Relaxed structures: CoNiCu2

In strained CoNiCu2, one Cu atom in 18 (next to 8 Cu and 4 Ni) was replaced by Ir or Au. All runs used one cell of 36 atoms, in which the atoms and the lattice normal to the strained plane relaxed.

CoNiCu2 (P4mm), under -3.6% of biaxial strain in the (001) plane, spin-polarized, relaxed in LDA:
{"group": "P4mm", "cell": {"a": 2.359, "c": 7.299}, "sites": [["Co", "1a", 0, 0, 0.9917], ["Cu", "1a", 0, 0, 0.5045], ["Cu", "1b", 0.5, 0.5, 0.2469], ["Ni", "1b", 0.5, 0.5, 0.757]]}

Ir substituting for Cu (next to 8 Cu and 4 Ni) in CoNiCu2 (P4mm), under -3.6% of biaxial strain in the (001) plane, 1 in 18, spin-polarized, relaxed in LDA:
{"group": "P4mm", "cell": {"a": 7.078, "c": 7.358}, "sites": [["Co", "1a", 0, 0, 0.007], ["Co", "4d", 0.3337, 0.3337, 0.0074], ["Co", "4e", 0, 0.3339, 0.009], ["Cu", "1b", 0.5, 0.5, 0.7525], ["Cu", "4d", 0.1677, 0.1677, 0.7555], ["Cu", "4d", 0.3337, 0.3337, 0.4956], ["Cu", "4e", 0, 0.3398, 0.4957], ["Cu", "4f", 0.167, 0.5, 0.7543], ["Ir", "1a", 0, 0, 0.4932], ["Ni", "1b", 0.5, 0.5, 0.243], ["Ni", "4d", 0.1674, 0.1674, 0.2424], ["Ni", "4f", 0.1677, 0.5, 0.2413]]}

Au substituting for Cu (next to 8 Cu and 4 Ni) in CoNiCu2 (P4mm), under -3.6% of biaxial strain in the (001) plane, 1 in 18, spin-polarized, relaxed in LDA:
{"group": "P4mm", "cell": {"a": 7.078, "c": 7.392}, "sites": [["Au", "1a", 0, 0, 0.4983], ["Co", "1a", 0, 0, 0.0085], ["Co", "4d", 0.3344, 0.3344, 0.0079], ["Co", "4e", 0, 0.3349, 0.0087], ["Cu", "1b", 0.5, 0.5, 0.7518], ["Cu", "4d", 0.1691, 0.1691, 0.7598], ["Cu", "4d", 0.3334, 0.3334, 0.4951], ["Cu", "4e", 0, 0.3414, 0.4949], ["Cu", "4f", 0.1671, 0.5, 0.7537], ["Ni", "1b", 0.5, 0.5, 0.2435], ["Ni", "4d", 0.1688, 0.1688, 0.2377], ["Ni", "4f", 0.1674, 0.5, 0.2417]]}
